Relaxed structures: MgCd3Sn2O8

In MgCd3Sn2O8, every Sn atom was replaced by Ge or Pb. Each began in the structure of MgCd3Sn2O8, and the atoms and the lattice relaxed within its symmetry.

MgCd3Sn2O8 (R-3m), relaxed in PBEsol:
{"group": "R-3m", "cell": {"a": 6.331, "c": 15.971}, "sites": [["Cd", "9d", 0, 0.5, 0.5], ["Mg", "3a", 0, 0, 0], ["O", "6c", 0, 0, 0.2491], ["O", "18h", 0.0121, 0.506, 0.7438], ["Sn", "6c", 0, 0, 0.3727]]}

MgCd3Ge2O8 (R-3m), relaxed in PBEsol:
{"group": "R-3m", "cell": {"a": 6.098, "c": 15.553}, "sites": [["Cd", "9d", 0, 0.5, 0.5], ["Ge", "6c", 0, 0, 0.3727], ["Mg", "3a", 0, 0, 0], ["O", "6c", 0, 0, 0.2583], ["O", "18h", 0.0096, 0.5048, 0.2584]]}

MgCd3Pb2O8 (R-3m), relaxed in r2SCAN:
{"group": "R-3m", "cell": {"a": 6.457, "c": 16.242}, "sites": [["Cd", "9d", 0, 0.5, 0.5], ["Mg", "3a", 0, 0, 0], ["O", "6c", 0, 0, 0.2447], ["O", "18h", 0.024, 0.512, 0.7451], ["Pb", "6c", 0, 0, 0.3727]]}

MgCd3Pb2O8 (R-3m), relaxed in PBEsol:
{"group": "R-3m", "cell": {"a": 6.452, "c": 16.208}, "sites": [["Cd", "9d", 0, 0.5, 0.5], ["Mg", "3a", 0, 0, 0], ["O", "6c", 0, 0, 0.244], ["O", "18h", 0.025, 0.5125, 0.7456], ["Pb", "6c", 0, 0, 0.3729]]}

MgCd3Pb2O8 (R-3m), held on the lattice of MgCd3Sn2O8, relaxed in r2SCAN:
{"group": "R-3m", "cell": {"a": 6.335, "c": 16.003}, "sites": [["Cd", "9d", 0, 0.5, 0.5], ["Mg", "3a", 0, 0, 0], ["O", "6c", 0, 0, 0.245], ["O", "18h", 0.0259, 0.5129, 0.7447], ["Pb", "6c", 0, 0, 0.373]]}

MgCd3Pb2O8 (R-3m), held on the lattice of MgCd3Sn2O8, relaxed in PBEsol:
{"group": "R-3m", "cell": {"a": 6.331, "c": 15.971}, "sites": [["Cd", "9d", 0, 0.5, 0.5], ["Mg", "3a", 0, 0, 0], ["O", "6c", 0, 0, 0.2444], ["O", "18h", 0.0269, 0.5134, 0.7452], ["Pb", "6c", 0, 0, 0.3731]]}
